Relaxed structures: Ni3S2

Superlattices of Ni3S2 and Ni3Se2 were built with (0001) interfaces. Each has n planes of S and then n of Se, and n was varied. Each stands free: its atoms and lattice relaxed, so the two kinds of layer share one in-plane lattice. The two pure crystals are given unstrained, in the same structure.

Ni3SeS (R3), 1 + 1 superlattice, relaxed in LDA (GPAW):
{"group": "R3", "cell": {"a": 5.735, "c": 6.963}, "sites": [["Ni", "9b", 0.0166, 0.7574, 0.5049], ["S", "3a", 0, 0, 0.7478], ["Se", "3a", 0, 0, 0.2374]]}

Ni3Se2 (R32), relaxed in LDA (GPAW):
{"group": "R32", "cell": {"a": 5.879, "c": 7.052}, "sites": [["Ni", "9e", 0, 0.7529, 0.5], ["Se", "6c", 0, 0, 0.2391]]}
